CaSnTi2O6 (Pmm2)

CaSnTi2O6 was modelled from CaPbZr2O6 (Pmm2; itself made from PbTiO3 by substitution) by replacing Zr by Ti, then replacing Pb by Sn.

Quantum ESPRESSO relaxed the cell in PBEsol, with GBRV 1.5 ultrasoft PBEsol pseudopotentials, cutoffs of 60 Ry for the orbitals and 480 Ry for the density, and Gaussian smearing of 0.02 eV. That geometry also served for the hybrid HSE06 (VASP). A copy was also relaxed with the machine-learned potential MACE-MPA-0.

Computing times, on virtual CPUs of a shared server
Method | k-points | One run
PBEsol (Quantum ESPRESSO) | 7×4×6 | 2.2 min on 6 CPUs
r2SCAN+rVV10 (VASP) | 7×4×6 | not given
HSE06 (VASP) | 4×2×3 | not given
MACE-MPA-0 | n/a | under 1 s on 1 CPU
One run is the wall time to compute the 10-atom cell from scratch, at fixed geometry with those k-points, plus any analysis of its bands, orbitals and charges, which differs between methods.

The HSE06 k-mesh misses a band edge, which was reached by a step of 0.20 eV along the PBEsol bands.

data_CaSnTi2O6
_symmetry_space_group_name_H-M 'Pmm2'
_symmetry_Int_Tables_number 25
_cell_length_a 3.678
_cell_length_b 7.538
_cell_length_c 4.652
_cell_angle_alpha 90
_cell_angle_beta 90
_cell_angle_gamma 90
loop_
_atom_site_label
_atom_site_fract_x
_atom_site_fract_y
_atom_site_fract_z
O1 0.5 0 0.5253
O2 0 0.2526 0.5298
O3 0.5 0.206 0.0299
O4 0.5 0.5 0.52
Ca1 0 0 0.8507
Ti1 0.5 0.2392 0.3991
Sn1 0 0.5 0.8059

At 0 K, MACE-MPA-0 finds no imaginary vibration in a supercell of 40 atoms.

Method | Band gap (eV) | Formation energy (eV/atom) | Volume per atom (Å³) | Bulk modulus (GPa)
PBEsol | 1.77 | −2.819 | 12.90 | n/a
HSE06 | 3.01 | n/a | n/a | n/a
MACE-MPA-0 | n/a | −2.896 | 13.96 | 74

In PBEsol the gap is indirect; the valence edge is mainly O p and Sn s; the conduction edge is mainly Ti d.